Relaxed structures: ZrTiCl8

Biaxial strain was applied to ZrTiCl8 in the (001) plane. Positive strain is tensile. Indices refer to the conventional cell of the ordered crystal (P2). The atoms and the rest of the lattice relaxed, so that the only stress is the imposed one.

ZrTiCl8 (P2), relaxed in r2SCAN+D3(BJ) (VASP):
{"group": "P2", "cell": {"a": 6.071, "b": 7.259, "c": 6.194, "beta": 108.43}, "sites": [["Cl", "2e", 0.2242, 0.8572, 0.7414], ["Cl", "2e", 0.239, 0.3973, 0.7304], ["Cl", "2e", 0.2449, 0.6147, 0.2738], ["Cl", "2e", 0.2694, 0.1305, 0.2355], ["Ti", "1b", 0, 0.6649, 0.5], ["Zr", "1d", 0.5, 0.3358, 0.5]]}

ZrTiCl8 (P2), relaxed in LDA (GPAW):
{"group": "P2", "cell": {"a": 5.912, "b": 7.01, "c": 5.992, "beta": 108.69}, "sites": [["Cl", "2e", 0.2316, 0.8641, 0.7478], ["Cl", "2e", 0.238, 0.3951, 0.7363], ["Cl", "2e", 0.2465, 0.6171, 0.2679], ["Cl", "2e", 0.2621, 0.1235, 0.2287], ["Ti", "1b", 0, 0.6675, 0.5], ["Zr", "1d", 0.5, 0.3329, 0.5]]}

ZrTiCl8 (P2), +0.5% biaxial strain in the (001) plane, relaxed in r2SCAN+D3(BJ) (VASP):
{"group": "P2", "cell": {"a": 6.101, "b": 7.297, "c": 6.188, "beta": 108.58}, "sites": [["Cl", "2e", 0.2233, 0.8556, 0.7417], ["Cl", "2e", 0.2397, 0.3978, 0.7302], ["Cl", "2e", 0.2439, 0.6141, 0.2738], ["Cl", "2e", 0.2703, 0.132, 0.2355], ["Ti", "1b", 0, 0.6639, 0.5], ["Zr", "1d", 0.5, 0.337, 0.5]]}

ZrTiCl8 (P2), +0.5% biaxial strain in the (001) plane, relaxed in PBE+D3(BJ) (VASP):
{"group": "P2", "cell": {"a": 6.092, "b": 7.353, "c": 6.204, "beta": 108.19}, "sites": [["Cl", "2e", 0.2228, 0.8542, 0.7413], ["Cl", "2e", 0.2388, 0.3983, 0.7299], ["Cl", "2e", 0.2454, 0.6132, 0.2743], ["Cl", "2e", 0.2712, 0.1336, 0.2364], ["Ti", "1b", 0, 0.6641, 0.5], ["Zr", "1d", 0.5, 0.3371, 0.5]]}

ZrTiCl8 (P2), +1% biaxial strain in the (001) plane, relaxed in r2SCAN+D3(BJ) (VASP):
{"group": "P2", "cell": {"a": 6.132, "b": 7.333, "c": 6.183, "beta": 108.75}, "sites": [["Cl", "2e", 0.2226, 0.854, 0.7421], ["Cl", "2e", 0.2405, 0.3982, 0.7299], ["Cl", "2e", 0.2428, 0.6136, 0.2738], ["Cl", "2e", 0.2713, 0.1336, 0.2355], ["Ti", "1b", 0, 0.663, 0.5], ["Zr", "1d", 0.5, 0.3382, 0.5]]}

ZrTiCl8 (P2), +1% biaxial strain in the (001) plane, relaxed in PBE+D3(BJ) (VASP):
{"group": "P2", "cell": {"a": 6.122, "b": 7.389, "c": 6.2, "beta": 108.38}, "sites": [["Cl", "2e", 0.2221, 0.8526, 0.7417], ["Cl", "2e", 0.2396, 0.3988, 0.7296], ["Cl", "2e", 0.2443, 0.6127, 0.2743], ["Cl", "2e", 0.2721, 0.1352, 0.2363], ["Ti", "1b", 0, 0.6632, 0.5], ["Zr", "1d", 0.5, 0.3382, 0.5]]}

ZrTiCl8 (P2), +1.5% biaxial strain in the (001) plane, relaxed in r2SCAN+D3(BJ) (VASP):
{"group": "P2", "cell": {"a": 6.162, "b": 7.37, "c": 6.179, "beta": 108.93}, "sites": [["Cl", "2e", 0.2218, 0.8525, 0.7426], ["Cl", "2e", 0.2413, 0.3986, 0.7297], ["Cl", "2e", 0.2417, 0.6131, 0.2739], ["Cl", "2e", 0.2721, 0.1352, 0.2353], ["Ti", "1b", 0, 0.6621, 0.5], ["Zr", "1d", 0.5, 0.3393, 0.5]]}

ZrTiCl8 (P2), +1.5% biaxial strain in the (001) plane, relaxed in PBE+D3(BJ) (VASP):
{"group": "P2", "cell": {"a": 6.152, "b": 7.426, "c": 6.196, "beta": 108.54}, "sites": [["Cl", "2e", 0.2213, 0.851, 0.7422], ["Cl", "2e", 0.2404, 0.3992, 0.7293], ["Cl", "2e", 0.2432, 0.6122, 0.2743], ["Cl", "2e", 0.2731, 0.1368, 0.236], ["Ti", "1b", 0, 0.6622, 0.5], ["Zr", "1d", 0.5, 0.3394, 0.5]]}

ZrTiCl8 (P2), +1.5% biaxial strain in the (001) plane, relaxed in LDA (GPAW):
{"group": "P2", "cell": {"a": 5.967, "b": 7.116, "c": 6.001, "beta": 109.21}, "sites": [["Cl", "2e", 0.2283, 0.8723, 0.2653], ["Cl", "2e", 0.2505, 0.1404, 0.7708], ["Cl", "2e", 0.2643, 0.6034, 0.7596], ["Cl", "2e", 0.2676, 0.3846, 0.2431], ["Ti", "1c", 0.5, 0.3349, 0], ["Zr", "1d", 0.5, 0.6638, 0.5]]}

ZrTiCl8 (P2), +1.5% biaxial strain in the (001) plane, other dimensions held, relaxed in r2SCAN+D3(BJ) (VASP):
{"group": "P2", "cell": {"a": 6.162, "b": 7.37, "c": 6.202, "beta": 108.67}, "sites": [["Cl", "2e", 0.2206, 0.8523, 0.7416], ["Cl", "2e", 0.2403, 0.3986, 0.7286], ["Cl", "2e", 0.2427, 0.613, 0.2749], ["Cl", "2e", 0.2736, 0.1354, 0.236], ["Ti", "1b", 0, 0.662, 0.5], ["Zr", "1d", 0.5, 0.3393, 0.5]]}

ZrTiCl8 (P2), +1.5% biaxial strain in the (001) plane, other dimensions held, relaxed in PBE+D3(BJ) (VASP):
{"group": "P2", "cell": {"a": 6.152, "b": 7.426, "c": 6.217, "beta": 108.23}, "sites": [["Cl", "2e", 0.2198, 0.8509, 0.7412], ["Cl", "2e", 0.2393, 0.3992, 0.7283], ["Cl", "2e", 0.2444, 0.6121, 0.2754], ["Cl", "2e", 0.2745, 0.137, 0.2369], ["Ti", "1b", 0, 0.6622, 0.5], ["Zr", "1d", 0.5, 0.3393, 0.5]]}
